Relaxed structures: NaLiNb2O6

Biaxial strain was applied to NaLiNb2O6 in the (0001) plane. Positive strain is tensile. Indices refer to the conventional cell of the ordered crystal (R3). The atoms and the rest of the lattice relaxed, so that the only stress is the imposed one.

NaLiNb2O6 (R3), -2% biaxial strain in the (0001) plane, relaxed in PBEsol (VASP):
{"group": "R3", "cell": {"a": 5.229, "c": 13.982}, "sites": [["Li", "3a", 0, 0, 0.286], ["Na", "3a", 0, 0, 0.766], ["Nb", "3a", 0, 0, 0.5013], ["Nb", "3a", 0, 0, 0.9969], ["O", "9b", 0.0512, 0.713, 0.5665], ["O", "9b", 0.0902, 0.3448, 0.0646]]}

NaLiNb2O6 (R3), -1% biaxial strain in the (0001) plane, relaxed in PBEsol (VASP):
{"group": "R3", "cell": {"a": 5.282, "c": 13.886}, "sites": [["Li", "3a", 0, 0, 0.7142], ["Na", "3a", 0, 0, 0.236], ["Nb", "3a", 0, 0, 0.0026], ["Nb", "3a", 0, 0, 0.4986], ["O", "9b", 0.0042, 0.6145, 0.7664], ["O", "9b", 0.0109, 0.4254, 0.2685]]}

NaLiNb2O6 (R3), +1% biaxial strain in the (0001) plane, relaxed in PBEsol (VASP):
{"group": "R3", "cell": {"a": 5.389, "c": 13.719}, "sites": [["Li", "3a", 0, 0, 0.7135], ["Na", "3a", 0, 0, 0.2392], ["Nb", "3a", 0, 0, 0.0018], ["Nb", "3a", 0, 0, 0.4984], ["O", "9b", 0.0029, 0.6012, 0.7659], ["O", "9b", 0.0098, 0.43, 0.2685]]}

NaLiNb2O6 (R3), +2% biaxial strain in the (0001) plane, relaxed in PBEsol (VASP):
{"group": "R3", "cell": {"a": 5.442, "c": 13.65}, "sites": [["Li", "3a", 0, 0, 0.7126], ["Na", "3a", 0, 0, 0.2406], ["Nb", "3a", 0, 0, 0.0014], ["Nb", "3a", 0, 0, 0.4983], ["O", "9b", 0.0023, 0.5939, 0.7658], ["O", "9b", 0.0093, 0.433, 0.2687]]}

NaLiNb2O6 (R3), +2% biaxial strain in the (0001) plane, other dimensions held, relaxed in PBEsol (VASP):
{"group": "R3", "cell": {"a": 5.442, "c": 13.798}, "sites": [["Li", "3a", 0, 0, 0.7104], ["Na", "3a", 0, 0, 0.2395], ["Nb", "3a", 0, 0, 0.0015], ["Nb", "3a", 0, 0, 0.4983], ["O", "9b", 0.0023, 0.5913, 0.7663], ["O", "9b", 0.0092, 0.4348, 0.2692]]}
